Tetragonal Nb7Pb from first principles

This crystal was derived from V7Si (I4/mmm) by replacing V by Nb, then replacing Si by Pb.

VASP relaxed the cell in r2SCAN, with PBE PAW potentials (Nb_sv, Pb_d), a 500 eV cutoff, Gaussian smearing of 0.1 eV. A copy was also relaxed with PBEsol (GPAW) and the machine-learned potential MACE-MPA-0.

Computing times, on virtual CPUs of a shared AMD EPYC server
Method | k-points | One run
r2SCAN (VASP) | 8×8×8 | not given
PBEsol (GPAW) | 8×8×8 | 2.4 min on 8 CPUs
TASK (VASP) | 8×8×8 | not given
MS2 (VASP) | 8×8×8 | not given
MACE-MPA-0 | n/a | under 1 s on 1 CPU
One run is the wall time to compute the 8-atom cell from scratch, at fixed geometry with those k-points, plus any analysis of its bands, orbitals and charges, which differs between methods.

Optical values are for the mean permittivity over polarisations, from direct transitions, broadened by 0.1 eV or more, and lack excitons, local fields and phonons. They have a k-mesh of their own (12×12×12), which can leave them a few per cent off. Free electrons have Gaussian fillings of 0.2 eV here, and an assumed damping of 0.1 eV. In tests on known metals, the reflectance of orange or red light was typically 5 points off, but up to 30 in coloured ones such as copper and gold. In tests on known crystals, the index and extinction at 193 nm were typically 0.1 off, and at times 0.6.

The crystal is tetragonal (I4/mmm). Its primitive cell in JSON:
{"lattice_angstrom": [[0.0, -4.702, 0.0], [-4.702, 0.0, 0.0], [2.351, -2.351, -6.79]], "species": ["Pb", "Nb", "Nb", "Nb", "Nb", "Nb", "Nb", "Nb"], "fractional": [[0.5, 0.5, 0.0], [0.0, 0.0, 0.0], [0.2462, 0.7538, 0.5075], [0.7538, 0.2462, 0.4925], [0.6344, 0.8656, 0.7311], [0.3656, 0.1344, 0.2689], [0.1344, 0.3656, 0.7311], [0.8656, 0.6344, 0.2689]]}

Property | Method and value
Formation energy (eV/atom) | r2SCAN gives 0.054, PBEsol gives 0.068, MACE-MPA-0 gives 0.067
Volume per atom (Å³) | r2SCAN gives 18.77, PBEsol gives 18.19, MACE-MPA-0 gives 18.80
Reflectance at 589 nm (%) | r2SCAN gives 59.0, PBEsol gives 59.2
Refractive index at 589 nm | r2SCAN gives 3.02, PBEsol gives 3.02
Extinction coefficient at 193 nm | r2SCAN gives 2.75, PBEsol gives 2.63
Bulk modulus (GPa) | MACE-MPA-0 gives 175

It has no band gap in r2SCAN, and the states at the Fermi level are mainly Nb d.

At 0 K, MACE-MPA-0 finds no imaginary vibration in a supercell of 64 atoms. In r2SCAN it is unstable against its elements.